Relaxed structures: BiSb5Se3Te6

One point defect at a time was put into BiSb5Se3Te6: Se-on-Sb antisite (site 1 of 5); Te-on-Sb antisite (site 2 of 5); Bi-on-Te antisite (site 3 of 6). The perfect cell has 30 atoms. Its lattice was held, and the atoms relaxed.

BiSb5Se3Te6 (P1), relaxed in PBE+D3(BJ) (VASP):
30
Lattice="0 -8.4159 0 9.8561 -2.104 0.0797 1.287 2.104 10.8647" pbc="T T T"
Te 3.723 -6.314 0.893
Te 3.723 -2.106 0.893
Bi 8.095 -8.415 1.579
Bi 8.095 -4.207 1.579
Sb 2.152 -4.209 2.322
Sb 2.152 -0.001 2.322
Te 6.456 -6.31 3.038
Te 6.456 -2.102 3.038
Se 0.459 -6.31 3.664
Se 0.459 -2.102 3.664
Se 4.019 -4.213 4.44
Se 4.019 -0.005 4.44
Sb 8.603 -6.31 5.085
Sb 8.603 -2.102 5.085
Sb 2.675 -6.312 5.763
Sb 2.675 -2.104 5.763
Te 6.996 -8.412 6.471
Te 6.996 -4.205 6.471
Te 0.921 -4.21 7.235
Te 0.921 -0.002 7.235
Se 4.474 -6.313 7.92
Se 4.474 -2.105 7.92
Sb 8.922 -8.415 8.73
Sb 8.922 -4.207 8.73
Sb 3.181 -4.208 9.328
Sb 3.181 0 9.328
Te 7.339 -6.31 10.127
Te 7.339 -2.102 10.127
Te 1.416 -6.313 10.8
Te 1.416 -2.105 10.8

A neutral Se-on-Sb antisite (site 1 of 5) in BiSb5Se3Te6 (P1), 30-atom cell, relaxed in PBE+D3(BJ) (VASP):
30
Lattice="0 -8.4159 0 9.8561 -2.104 0.0797 1.287 2.104 10.8647" pbc="T T T"
Te 3.84 -6.283 0.833
Te 3.743 -2.096 0.891
Bi 8.027 -8.38 1.554
Bi 8.121 -4.187 1.564
Sb 2.209 -4.228 2.349
Sb 2.153 0.002 2.258
Te 6.463 -6.286 3.086
Te 6.466 -2.095 3.058
Se 0.502 -6.304 3.645
Se 0.457 -2.093 3.636
Se 4.022 -4.255 4.436
Se 4.03 -0.02 4.482
Sb 8.673 -6.322 5.089
Sb 8.666 -2.148 5.067
Sb 2.704 -6.327 5.733
Sb 2.61 -2.081 5.853
Te 7.025 -8.444 6.507
Te 7.052 -4.222 6.461
Te 0.925 -0.014 7.243
Te 0.879 -4.289 7.294
Se 4.485 -6.309 7.929
Se 4.456 -2.112 7.927
Se 8.629 -0.119 8.645
Sb 8.979 -4.248 8.734
Sb 3.203 -4.206 9.307
Sb 3.156 0.021 9.357
Te 7.348 -2.039 10.053
Te 7.231 -6.124 10.206
Te 1.386 -6.299 10.778
Te 1.428 -2.111 10.816

A neutral Te-on-Sb antisite (site 2 of 5) in BiSb5Se3Te6 (P1), 30-atom cell, relaxed in PBE+D3(BJ) (VASP):
30
Lattice="0 -8.4159 0 9.8561 -2.104 0.0797 1.287 2.104 10.8647" pbc="T T T"
Te 3.737 -6.311 0.897
Te 3.818 -2.109 1
Bi 8.047 -8.433 1.59
Bi 8.075 -4.194 1.588
Sb 2.173 -4.2 2.338
Sb 2.193 -0.009 2.336
Te 6.46 -6.308 3.034
Te 6.37 -2.107 3.006
Se 0.436 -6.3 3.643
Se 0.457 -2.11 3.635
Se 4.039 -4.226 4.483
Se 4.04 0.013 4.481
Sb 8.623 -6.314 5.081
Sb 8.614 -2.1 5.095
Sb 2.647 -6.307 5.75
Sb 2.668 -2.107 5.742
Te 7.022 -8.413 6.464
Te 6.986 -4.204 6.481
Te 0.923 -4.2 7.237
Te 0.868 -0.011 7.161
Se 4.45 -6.321 7.913
Se 4.453 -2.087 7.912
Sb 8.934 -8.411 8.726
Sb 8.904 -4.206 8.731
Sb 3.183 -4.212 9.336
Te 3.16 -0.009 9.306
Te 7.326 -6.32 10.108
Te 7.336 -2.092 10.116
Te 1.47 -6.329 10.798
Te 1.452 -2.091 10.805

A neutral Bi-on-Te antisite (site 3 of 6) in BiSb5Se3Te6 (P1), 30-atom cell, relaxed in PBE+D3(BJ) (VASP):
30
Lattice="0 -8.4159 0 9.8561 -2.104 0.0797 1.287 2.104 10.8647" pbc="T T T"
Te 3.744 -6.309 0.853
Te 3.756 -2.11 0.866
Bi 8.128 -8.411 1.59
Bi 8.123 -4.207 1.584
Sb 2.119 -0.022 2.294
Sb 2.157 -4.192 2.356
Te 6.454 -6.3 3.011
Te 6.453 -2.105 3.017
Se 0.567 -2.103 3.629
Se 0.51 -6.321 3.661
Se 4.047 -4.22 4.424
Se 4.061 0.005 4.454
Sb 8.502 -6.359 5.14
Sb 8.487 -2.047 5.146
Sb 2.703 -6.322 5.721
Sb 2.631 -2.096 5.75
Bi 6.738 -8.408 6.519
Te 6.999 -4.21 6.489
Te 0.927 -4.224 7.217
Te 0.925 0.004 7.219
Se 4.518 -6.316 7.912
Se 4.5 -2.086 7.922
Sb 8.984 -4.221 8.723
Sb 8.794 -0.001 8.714
Sb 3.203 -4.199 9.338
Sb 3.205 0.004 9.312
Te 7.358 -6.303 10.16
Te 7.373 -2.13 10.155
Te 1.452 -6.305 10.817
Te 1.445 -2.1 10.799
